Relaxed structures: YAu2In

The outermost plane of Au on both faces of a (110) film of YAu2In was replaced by Cu, Ag or Hg. The film has 12 atoms in its cell. They relaxed, at the in-plane lattice that an earlier step gave it.

A (110) film of YAu2In, about 7 Å thick, relaxed in PBEsol:
12
Lattice="4.8686 0 0 0 6.8853 0 0 0 17.869" pbc="T T F"
In 2.434 0 6.458
Au 0 1.678 6.513
Y 2.434 3.443 6.539
Au 0 5.207 6.513
Y 0 0 8.934
Au 2.434 1.739 8.934
In 0 3.443 8.934
Au 2.434 5.147 8.934
Y 2.434 3.443 11.33
In 2.434 0 11.411
Au 0 1.678 11.356
Au 0 5.207 11.356

A (110) film of YAu2In, about 7 Å thick, relaxed in r2SCAN:
12
Lattice="4.8686 0 0 0 6.8853 0 0 0 17.869" pbc="T T F"
In 2.434 0 6.354
Au 0 1.638 6.43
Au 0 5.247 6.43
Y 2.434 3.443 6.532
Y 0 0 8.934
Au 2.434 1.719 8.934
In 0 3.443 8.934
Au 2.434 5.167 8.934
Y 2.434 3.443 11.337
Au 0 1.638 11.439
Au 0 5.247 11.439
In 2.434 0 11.515

A (110) film of YAu2In, about 7 Å thick, with Cu for the outermost Au, relaxed in PBEsol:
12
Lattice="4.8686 0 0 0 6.8853 0 0 0 17.9466" pbc="T T F"
In 2.434 0 6.588
Y 2.434 3.443 6.635
Cu 0 1.773 6.763
Cu 0 5.112 6.763
Y 0 0 8.973
Au 2.434 1.729 8.973
In 0 3.443 8.973
Au 2.434 5.157 8.973
Cu 0 1.773 11.183
Cu 0 5.112 11.183
Y 2.434 3.443 11.311
In 2.434 0 11.359

A (110) film of YAu2In, about 7 Å thick, with Cu for the outermost Au, relaxed in r2SCAN:
12
Lattice="4.8686 0 0 0 6.8853 0 0 0 17.9466" pbc="T T F"
In 2.434 0 6.543
Y 2.434 3.443 6.592
Cu 0 1.709 6.697
Cu 0 5.176 6.697
Y 0 0 8.973
Au 2.434 1.74 8.973
In 0 3.443 8.973
Au 2.434 5.145 8.973
Cu 0 1.709 11.25
Cu 0 5.176 11.25
In 2.434 0 11.403
Y 2.434 3.443 11.355

A (110) film of YAu2In, about 7 Å thick, with Ag for the outermost Au, relaxed in PBEsol:
12
Lattice="4.8686 0 0 0 6.8853 0 0 0 17.9466" pbc="T T F"
Ag 0 1.589 6.437
Ag 0 5.296 6.437
In 2.434 0 6.498
Y 2.434 3.443 6.656
Y 0 0 8.973
Au 2.434 1.694 8.973
In 0 3.443 8.973
Au 2.434 5.192 8.973
Y 2.434 3.443 11.291
In 2.434 0 11.449
Ag 0 1.589 11.51
Ag 0 5.296 11.51

A (110) film of YAu2In, about 7 Å thick, with Ag for the outermost Au, relaxed in r2SCAN:
12
Lattice="4.8686 0 0 0 6.8853 0 0 0 17.9466" pbc="T T F"
Ag 0 1.558 6.335
Ag 0 5.327 6.335
In 2.434 0 6.42
Y 2.434 3.443 6.646
Y 0 0 8.973
Au 2.434 1.677 8.973
In 0 3.443 8.973
Au 2.434 5.208 8.973
Y 2.434 3.443 11.3
In 2.434 0 11.527
Ag 0 1.558 11.612
Ag 0 5.327 11.612

A (110) film of YAu2In, about 7 Å thick, with Hg for the outermost Au, relaxed in PBEsol:
12
Lattice="4.8686 0 0 0 6.8853 0 0 0 17.9466" pbc="T T F"
Hg 0 1.677 6.065
Hg 0 5.209 6.065
In 2.434 0 6.49
Y 2.434 3.443 6.643
Y 0 0 8.973
Au 2.434 1.672 8.973
In 0 3.443 8.973
Au 2.434 5.213 8.973
Y 2.434 3.443 11.304
In 2.434 0 11.457
Hg 0 1.677 11.882
Hg 0 5.209 11.882

A (110) film of YAu2In, about 7 Å thick, with Hg for the outermost Au, relaxed in r2SCAN:
12
Lattice="4.8686 0 0 0 6.8853 0 0 0 17.9466" pbc="T T F"
Hg 0 1.661 5.908
Hg 0 5.224 5.908
In 2.434 0 6.478
Y 2.434 3.443 6.581
Y 0 0 8.973
Au 2.434 1.714 8.973
In 0 3.443 8.973
Au 2.434 5.171 8.973
Y 2.434 3.443 11.366
In 2.434 0 11.469
Hg 0 1.661 12.039
Hg 0 5.224 12.039
